Ca3Ag2Si (P4/mmm)

This crystal was derived from Ca3Ag2Ga (P4/mmm) by replacing Ga by Si.

Method
Our DFT code relaxed the cell in r2SCAN, with our DFT code's soft PAW datasets, plane waves to 500 eV, Gaussian smearing of 0.1 eV. A copy was also relaxed with the hybrid HSE06 (our DFT code).

Computing times, on virtual CPUs of a shared AMD EPYC server
Method | k-points | One run
r2SCAN (our DFT code) | 10×10×3 | 34 s on 1 CPU
r2SCAN+SOC (our DFT code) | 10×10×3 | 71 s on 1 CPU
rMS-RPBEl (VASP) | 10×10×3 | not given
HSE06 (our DFT code) | 8×8×3 | 32 s on 4 CPUs
One run is the wall time to compute the 6-atom cell from scratch, at fixed geometry with those k-points, plus any analysis of its bands, orbitals and charges, which differs between methods.

The plasma energy is the unscreened one, from the bands' slopes on the Fermi surface, which was sampled on a fine grid of its own, and not on the k-mesh. It is not the plasmon's energy, which is shifted by transitions between bands. Among metals that have been measured, Drude fits to optical data mostly come within 10% of such values for simple and noble metals. They are up to about 40% lower for transition metals and their compounds, and lower still for strongly correlated ones. The mean over directions is a root mean square, and can be far from the value in any one direction: here the values in the basal plane and along c differ by a factor of up to 1.6. The product ρλ of resistivity and mean free path follows from the Fermi surface alone, which was sampled on a fine grid of its own, and not on the k-mesh. It assumes one mean free path λ for all electrons, and gives neither ρ nor λ by itself. The smaller it is, the less resistivity a thin film's or wire's surfaces add. As a guide to real films it is rough: among metals that have been measured, fits to resistivity against thickness match it for some, and are larger for most, at times tenfold. The mean over directions is a harmonic one, and can be far from the value in any one direction: here the values in the basal plane and along c differ by a factor of up to 2.9. HSE06 tends to make a metal's bands too wide and its moments too large, so a GGA is often nearer to measurement.

Structure
data_Ca3Ag2Si
_symmetry_space_group_name_H-M 'P4/mmm'
_symmetry_Int_Tables_number 123
_cell_length_a 3.611
_cell_length_b 3.611
_cell_length_c 11.138
_cell_angle_alpha 90
_cell_angle_beta 90
_cell_angle_gamma 90
loop_
_atom_site_label
_atom_site_fract_x
_atom_site_fract_y
_atom_site_fract_z
Ca1 0 0 0
Ca2 0 0 0.3425
Si1 0.5 0.5 0.5
Ag1 0.5 0.5 0.17

Properties
Formation energy (eV/atom): r2SCAN gives −0.317, HSE06 gives −0.265
Volume per atom (Å³): r2SCAN gives 24.21, HSE06 gives 24.92
Drude plasma energy (mean over directions), in eV: r2SCAN gives 5.45
Resistivity times mean free path, ρλ (mean over directions), in 10⁻¹⁶ Ω m²: r2SCAN gives 13.3

It has no band gap in r2SCAN. It has none in HSE06 either. LDA in the program VASP disagrees on the volume per atom, giving 22.21 Å³.

Stability
At 0 K, HSE06 finds no imaginary vibration at the zone centre.